Crystal record: Nb4MoAl (P4/mmm)

This crystal was built from V4MoAl (P4/mmm) by replacing V by Nb.

The geometry is from r2SCAN (our DFT code, 500 eV cutoff) under symmetry constraints. Values from the hybrid HSE06 (our DFT code) follow a separate relaxation.

Computing times, on virtual CPUs of a shared AMD EPYC server
Method | k-points | One run
r2SCAN (our DFT code) | 12×12×4 | 37 s on 1 CPU
r2SCAN+rVV10 (VASP) | 12×12×4 | not given
OFR2 (VASP) | 12×12×4 | not given
HSE06 (our DFT code) | 10×10×3 | 27 s on 4 CPUs
HISS (our DFT code) | 10×10×3 | 46 s on 4 CPUs
One run is the wall time to compute the 6-atom cell from scratch, at fixed geometry with those k-points, plus any analysis of its bands, orbitals and charges, which differs between methods.

The plasma energy is the unscreened one, from the bands' slopes on the Fermi surface, which was sampled on a fine grid of its own, and not on the k-mesh. It is not the plasmon's energy, which is shifted by transitions between bands. Among metals that have been measured, Drude fits to optical data mostly come within 10% of such values for simple and noble metals. They are up to about 40% lower for transition metals and their compounds, and lower still for strongly correlated ones. The mean over directions is a root mean square, and can be far from the value in any one direction: here the values in the basal plane and along c differ by a factor of up to 1.5. The resistivity is only the part that phonons cause in a perfect, ordered crystal, by the Boltzmann equation with harmonic phonons and no thermal expansion. In tests, half of 74 compounds measured 1.1 to 2 times r2SCAN's value, or 1.2 to 2.1 times PBEsol's, in part from their defects. A quarter measured more, carbides often several times as much, and a few about a third less than was computed. The mean over directions is the inverse of the mean conductivity, and is near a polycrystal's value. HSE06 tends to make a metal's bands too wide and its moments too large, so a GGA is often nearer to measurement.

Formation energy (eV/atom): r2SCAN gives −0.139, HSE06 gives −0.151
Volume per atom (Å³): r2SCAN gives 17.15, HSE06 gives 16.96
Resistivity from phonons at 300 K (mean over directions), in μΩ cm: r2SCAN gives 22.8
Drude plasma energy (mean over directions), in eV: r2SCAN gives 4.38

It has no band gap in r2SCAN, and the states at the Fermi level are mainly Nb d. It has none in HSE06 or HISS either.

At 0 K, r2SCAN finds no imaginary vibration in a supercell of 192 atoms.

The crystal is tetragonal (P4/mmm). Its primitive cell in extended XYZ format, in Å:
6
Lattice="3.3314 0 0 0 3.3314 0 0 0 9.2728" pbc="T T T"
Al 1.666 1.666 4.636
Nb 0 0 3.159
Nb 0 0 6.114
Nb 1.666 1.666 1.575
Nb 1.666 1.666 7.698
Mo 0 0 0